Relaxed structures: Lu2Al2GaN5

A uniaxial stress strained Lu2Al2GaN5 along [1-100]. Positive strain is tensile. Indices refer to the conventional cell of the ordered crystal (R-3m). The atoms and the rest of the lattice relaxed, so that the only stress is the imposed one.

Lu2Al2GaN5 (R-3m), -1.2% uniaxial strain along [1-100], relaxed in r2SCAN:
{"group": "C2/m", "cell": {"a": 5.331, "b": 3.134, "c": 12.651, "beta": 97.47}, "sites": [["Al", "4i", 0.1997, 0, 0.5921], ["Ga", "2a", 0, 0, 0], ["Lu", "4i", 0.0988, 0.5, 0.7947], ["N", "2d", 0, 0.5, 0.5], ["N", "4i", 0.1023, 0, 0.3188], ["N", "4i", 0.201, 0.5, 0.094]]}

Lu2Al2GaN5 (R-3m), -1.2% uniaxial strain along [1-100], relaxed in PBEsol:
{"group": "C2/m", "cell": {"a": 5.326, "b": 3.129, "c": 12.602, "beta": 97.56}, "sites": [["Al", "4i", 0.1995, 0, 0.5925], ["Ga", "2a", 0, 0, 0], ["Lu", "4i", 0.0986, 0.5, 0.7949], ["N", "2d", 0, 0.5, 0.5], ["N", "4i", 0.1027, 0, 0.3181], ["N", "4i", 0.201, 0.5, 0.0943]]}

Lu2Al2GaN5 (R-3m), -2.4% uniaxial strain along [1-100], relaxed in r2SCAN:
{"group": "C2/m", "cell": {"a": 5.266, "b": 3.152, "c": 12.654, "beta": 96.86}, "sites": [["Al", "4i", 0.202, 0, 0.592], ["Ga", "2a", 0, 0, 0], ["Lu", "4i", 0.0993, 0.5, 0.7946], ["N", "2d", 0, 0.5, 0.5], ["N", "4i", 0.0987, 0, 0.3189], ["N", "4i", 0.2038, 0.5, 0.0941]]}

Lu2Al2GaN5 (R-3m), -2.4% uniaxial strain along [1-100], relaxed in PBEsol:
{"group": "C2/m", "cell": {"a": 5.261, "b": 3.147, "c": 12.609, "beta": 96.99}, "sites": [["Al", "4i", 0.2015, 0, 0.5925], ["Ga", "2a", 0, 0, 0], ["Lu", "4i", 0.0987, 0.5, 0.7948], ["N", "2d", 0, 0.5, 0.5], ["N", "4i", 0.0996, 0, 0.3183], ["N", "4i", 0.2038, 0.5, 0.0943]]}

Lu2Al2GaN5 (R-3m), -3.6% uniaxial strain along [1-100], relaxed in r2SCAN:
{"group": "C2/m", "cell": {"a": 5.202, "b": 3.171, "c": 12.666, "beta": 96.37}, "sites": [["Al", "4i", 0.204, 0, 0.592], ["Ga", "2a", 0, 0, 0], ["Lu", "4i", 0.0998, 0.5, 0.7945], ["N", "2d", 0, 0.5, 0.5], ["N", "4i", 0.0954, 0, 0.319], ["N", "4i", 0.206, 0.5, 0.0942]]}

Lu2Al2GaN5 (R-3m), -3.6% uniaxial strain along [1-100], relaxed in PBEsol:
{"group": "C2/m", "cell": {"a": 5.197, "b": 3.164, "c": 12.624, "beta": 96.55}, "sites": [["Al", "4i", 0.2033, 0, 0.5924], ["Ga", "2a", 0, 0, 0], ["Lu", "4i", 0.099, 0.5, 0.7947], ["N", "2d", 0, 0.5, 0.5], ["N", "4i", 0.0967, 0, 0.3184], ["N", "4i", 0.206, 0.5, 0.0944]]}

Lu2Al2GaN5 (R-3m), -3.6% uniaxial strain along [1-100], other dimensions held, relaxed in r2SCAN:
{"group": "C2/m", "cell": {"a": 5.202, "b": 3.115, "c": 12.646, "beta": 97.88}, "sites": [["Al", "4i", 0.2017, 0, 0.5918], ["Ga", "2a", 0, 0, 0], ["Lu", "4i", 0.1016, 0.5, 0.7944], ["N", "2d", 0, 0.5, 0.5], ["N", "4i", 0.0991, 0, 0.3195], ["N", "4i", 0.1999, 0.5, 0.0938]]}

Lu2Al2GaN5 (R-3m), -3.6% uniaxial strain along [1-100], other dimensions held, relaxed in PBEsol:
{"group": "C2/m", "cell": {"a": 5.197, "b": 3.112, "c": 12.593, "beta": 97.91}, "sites": [["Al", "4i", 0.2015, 0, 0.5922], ["Ga", "2a", 0, 0, 0], ["Lu", "4i", 0.1014, 0.5, 0.7946], ["N", "2d", 0, 0.5, 0.5], ["N", "4i", 0.0995, 0, 0.3189], ["N", "4i", 0.2, 0.5, 0.094]]}
